Relaxed structures: PbHfO3

In PbHfO3, a fraction x of the Pb atoms was replaced by Sr. Every composition used one cell of 10 atoms with 2 of these sites, and the atoms and the lattice relaxed.

PbHfO3 (Ima2), relaxed in LDA (SIESTA):
{"group": "Ima2", "cell": {"a": 5.493, "b": 9.724, "c": 5.467}, "sites": [["Hf", "4b", 0.25, 0.649, 0.0694], ["O", "4a", 0, 0, 0.6247], ["O", "8c", 0.0251, 0.7359, 0.8011], ["Pb", "4b", 0.25, 0.1207, 0.0039]]}

SrPbHf2O6 (Cm), relaxed in PBEsol (VASP):
{"group": "Cm", "cell": {"a": 11.028, "b": 5.608, "c": 5.505, "beta": 118.91}, "sites": [["Hf", "2a", 0.0976, 0, 0.2748], ["Hf", "2a", 0.4004, 0.5, 0.5772], ["O", "4b", 0.0254, 0.218, 0.4832], ["O", "4b", 0.2506, 0.2467, 0.3482], ["O", "4b", 0.4757, 0.2781, 0.9301], ["Pb", "2a", 0.1218, 0.5, 0.8813], ["Sr", "2a", 0.3767, 0, 0.1429]]}

SrPbHf2O6 (Cm), relaxed in r2SCAN (VASP):
{"group": "Cm", "cell": {"a": 11.077, "b": 5.616, "c": 5.525, "beta": 118.86}, "sites": [["Hf", "2a", 0.0982, 0, 0.2767], ["Hf", "2a", 0.4001, 0.5, 0.5779], ["O", "4b", 0.0241, 0.2179, 0.4812], ["O", "4b", 0.2508, 0.2465, 0.3535], ["O", "4b", 0.478, 0.2779, 0.9305], ["Pb", "2a", 0.1212, 0.5, 0.8767], ["Sr", "2a", 0.3748, 0, 0.1378]]}

SrPbHf2O6 (Cm), relaxed in LDA (SIESTA):
{"group": "Cm", "cell": {"a": 10.918, "b": 5.585, "c": 5.458, "beta": 118.9}, "sites": [["Hf", "2a", 0.0973, 0, 0.2745], ["Hf", "2a", 0.4, 0.5, 0.5779], ["O", "4b", 0.026, 0.2179, 0.4849], ["O", "4b", 0.2503, 0.247, 0.3454], ["O", "4b", 0.4741, 0.2787, 0.9306], ["Pb", "2a", 0.125, 0.5, 0.8825], ["Sr", "2a", 0.377, 0, 0.1428]]}

SrHfO3 (Ima2), relaxed in HSE06 (VASP):
{"group": "Ima2", "cell": {"a": 5.732, "b": 9.48, "c": 5.484}, "sites": [["Hf", "4b", 0.25, 0.653, 0.0747], ["O", "4a", 0, 0, 0.677], ["O", "8c", 0.037, 0.713, 0.7847], ["Sr", "4b", 0.25, 0.1334, 0.9791]]}

SrHfO3 (Ima2), relaxed in PBEsol (VASP):
{"group": "Ima2", "cell": {"a": 5.712, "b": 9.438, "c": 5.471}, "sites": [["Hf", "4b", 0.25, 0.653, 0.0751], ["O", "4a", 0, 0, 0.678], ["O", "8c", 0.0354, 0.7124, 0.7841], ["Sr", "4b", 0.25, 0.1331, 0.9789]]}

SrHfO3 (Ima2), relaxed in r2SCAN (VASP):
{"group": "Ima2", "cell": {"a": 5.744, "b": 9.451, "c": 5.494}, "sites": [["Hf", "4b", 0.25, 0.6529, 0.0743], ["O", "4a", 0, 0, 0.6767], ["O", "8c", 0.0367, 0.7123, 0.7844], ["Sr", "4b", 0.25, 0.1326, 0.9806]]}

SrHfO3 (Ima2), relaxed in LDA (SIESTA):
{"group": "Ima2", "cell": {"a": 5.67, "b": 9.338, "c": 5.432}, "sites": [["Hf", "4b", 0.25, 0.6527, 0.0745], ["O", "4a", 0, 0, 0.679], ["O", "8c", 0.0348, 0.7121, 0.7834], ["Sr", "4b", 0.25, 0.1324, 0.9799]]}
